Triclinic Rb4VO4 from first principles

The starting structure is that of K4PbO4 (P-1), with Pb replaced by V, and K replaced by Rb.

VASP relaxed the atoms and the lattice in PBE+U, with PBE PAW potentials (O, V_pv, Rb_sv), a 520 eV cutoff, Gaussian smearing of 0.05 eV, U = 3.25 eV on V d and 4×4×3 k-points along the computed cell's own vectors. r2SCAN was run once at that geometry, with no U, from the same starting spins. The spins are collinear and spin–orbit coupling is left out, so no moment has an orbital part. An atom's moment is the part within a sphere round it, so the atoms' moments needn't add up to the cell's. In a test, such moments on V to Ni lay typically 0.2 to 0.4 μB from measured ordered moments. In a test, a search of spin orders like the one below ended with antiparallel spins for three in four known antiferromagnets, and with parallel ones for seven in eight ferromagnets.

Computing times, on virtual CPUs of a shared Intel Xeon server
Method | k-points | Work | Runs | Total CPU time
PBE+U (VASP) | 4×4×3 | 1 cell of 18 atoms, relaxed | 7 | 4.8 h
r2SCAN (VASP) | 4×4×3 | 1 cell of 18 atoms, fixed geometry | 1 | 84 min
A total includes any relaxation, mostly from another method's geometry, and further runs for band edges, spin states, other properties or references, whose cells and meshes can differ.

The PBE+U formation energy is against the pure elements, each relaxed by the same method but with no U on V. It includes the fitted corrections of Wang et al. (2021) that the Materials Project uses: −0.687 eV for each O and −1.700 eV for each V. In a test on known compounds, such values lay typically 0.05 eV per atom from measured enthalpies, and over 0.18 in one case of ten. It doesn't show whether the crystal is stable against other compounds.

The crystal is triclinic, P-1 (No. 2), with a = 6.821 Å, b = 6.826 Å, c = 9.869 Å, α = 71.6°, β = 79.9°, γ = 66.8°. These and the sites are of the conventional cell, and the computed one has 18 atoms.

Element | Site | Position | Spin moment in PBE+U (μB) | Spin moment in r2SCAN (μB)
O | 2i | 0.6016, 0.1617, 0.6133 | −0.01 | −0.01
O | 2i | 0.0709, 0.6723, 0.3103 | 0.00 | 0.00
O | 2i | 0.4487, 0.7056, 0.1289 | −0.01 | 0.00
O | 2i | 0.0625, 0.1271, 0.1697 | −0.01 | −0.01
V | 2i | 0.2405, 0.8419, 0.2521 | 0.96 | 0.89
Rb | 2i | 0.7360, 0.4079, 0.3478 | 0.00 | 0.00
Rb | 2i | 0.2711, 0.0425, 0.8777 | 0.00 | 0.00
Rb | 2i | 0.2292, 0.4807, 0.0661 | 0.00 | 0.00
Rb | 2i | 0.2427, 0.2258, 0.4705 | 0.00 | 0.00

Net spin moment of the 18-atom cell: PBE+U gives 2.00 μB, r2SCAN gives 2.00 μB
Formation energy: PBE+U gives −1.961 eV/atom
Volume: PBE+U gives 22.24 Å³ per atom

In PBE+U the state given has parallel spins, and a gap at the computed k-points. Its spins started with sizes of 3 μB on V. The crystal was first relaxed from a start with parallel spins, and one other pattern of signs was then tried at that geometry. The first state is the one given. The other had antiparallel spins that cancel, and lay within 1 meV per atom of V of it, above or below. So small a difference leaves the true order open. The relaxation kept the symmetry of the atoms and their starting spins. Any distortions of under 0.02 Å were then averaged out.